Relaxed structures: Fe2Co3Pd3

In Fe2Co3Pd3, one Co atom in 12 (next to 2 Co, 4 Fe and 6 Pd) was replaced by Ru, Rh or Au. All runs used one cell of 32 atoms, in which the atoms and the lattice relaxed.

Fe2Co3Pd3 (P-4m2), spin-polarized, relaxed in PBEsol:
{"group": "P-4m2", "cell": {"a": 3.689, "c": 7.277}, "sites": [["Co", "1c", 0.5, 0.5, 0.5], ["Co", "2g", 0, 0.5, 0.7348], ["Fe", "1a", 0, 0, 0], ["Fe", "1d", 0, 0, 0.5], ["Pd", "1b", 0.5, 0.5, 0], ["Pd", "2g", 0, 0.5, 0.2578]]}

Ru substituting for Co (next to 2 Co, 4 Fe and 6 Pd) in Fe2Co3Pd3 (P-4m2), 1 in 12, spin-polarized, relaxed in PBEsol:
32
Lattice="0 7.4184 0 -7.392 0 0 3.696 3.7092 7.2851" pbc="T T T"
Pd -3.678 1.881 1.878
Pd -0.018 1.881 1.878
Co -5.544 3.709 1.947
Co -1.848 3.709 1.93
Pd -3.678 5.538 1.878
Pd -0.018 5.538 1.878
Ru -5.544 7.418 1.936
Co -1.848 7.418 1.921
Fe -3.664 7.418 3.645
Fe -0.032 7.418 3.645
Co -1.848 1.863 3.651
Co 1.848 1.883 3.653
Fe -3.689 3.709 3.653
Fe -0.007 3.709 3.653
Co 1.848 5.535 3.653
Co -1.848 5.555 3.651
Pd -1.848 3.709 5.42
Pd 1.848 3.709 5.416
Co -3.696 5.564 5.353
Co 0 5.564 5.353
Pd -1.848 7.418 5.402
Pd 1.848 7.418 5.388
Co -3.696 9.273 5.353
Co 0 9.273 5.353
Fe 0.007 3.709 7.28
Fe 3.689 3.709 7.28
Pd -1.848 5.59 7.277
Pd 1.848 5.571 7.276
Fe 0.01 7.418 7.275
Fe 3.686 7.418 7.275
Pd -1.848 9.247 7.277
Pd 1.848 9.266 7.276

Rh substituting for Co (next to 2 Co, 4 Fe and 6 Pd) in Fe2Co3Pd3 (P-4m2), 1 in 12, spin-polarized, relaxed in PBEsol:
32
Lattice="0 7.4253 0 -7.3905 0 0 3.6953 3.7127 7.2897" pbc="T T T"
Pd -3.672 1.89 1.882
Pd -0.024 1.89 1.882
Co -1.848 3.713 1.926
Pd -3.672 5.536 1.882
Pd -0.024 5.536 1.882
Rh -5.543 7.425 1.926
Co -1.848 7.425 1.915
Co -5.543 3.713 1.951
Fe -3.653 7.425 3.646
Fe -0.042 7.425 3.646
Co -1.848 1.864 3.659
Co 1.848 1.896 3.657
Fe -3.687 3.713 3.657
Fe -0.008 3.713 3.657
Co 1.848 5.529 3.657
Co -1.848 5.562 3.659
Pd -1.848 3.713 5.429
Pd 1.848 3.713 5.422
Co -3.695 5.57 5.356
Co 0 5.57 5.356
Pd -1.848 7.425 5.41
Pd 1.848 7.425 5.384
Co -3.695 9.281 5.356
Co 0 9.281 5.356
Fe 0.006 3.713 7.283
Fe 3.689 3.713 7.283
Pd -1.848 5.602 7.281
Pd 1.848 5.576 7.276
Fe 0.013 7.425 7.279
Fe 3.683 7.425 7.279
Pd -1.848 9.249 7.281
Pd 1.848 9.275 7.276

Au substituting for Co (next to 2 Co, 4 Fe and 6 Pd) in Fe2Co3Pd3 (P-4m2), 1 in 12, spin-polarized, relaxed in PBEsol:
32
Lattice="0 7.4037 0 -7.4211 0 0 3.7105 3.7018 7.3375" pbc="T T T"
Pd -3.668 1.901 1.894
Pd -0.042 1.901 1.894
Pd -3.668 5.502 1.894
Pd -0.042 5.502 1.894
Au -5.566 7.404 1.93
Co -1.855 7.404 1.921
Co -5.566 3.702 1.96
Co -1.855 3.702 1.958
Co 1.855 1.931 3.693
Fe -3.7 3.702 3.693
Fe -0.01 3.702 3.693
Co -1.855 5.549 3.692
Co 1.855 5.473 3.693
Fe -3.62 7.404 3.696
Fe -0.09 7.404 3.696
Co -1.855 9.258 3.692
Co -3.711 5.555 5.398
Co 0.001 5.555 5.398
Pd 1.855 7.404 5.394
Co -3.711 9.252 5.398
Co 0.001 9.252 5.398
Pd -1.855 3.702 5.466
Pd 1.855 3.702 5.461
Pd -1.855 7.404 5.461
Fe 0.032 3.702 7.287
Fe 3.679 3.702 7.287
Pd -1.855 5.594 7.322
Pd 1.855 5.568 7.318
Fe 0.019 7.404 7.315
Fe 3.691 7.404 7.315
Pd -1.855 9.213 7.322
Pd 1.855 9.239 7.318
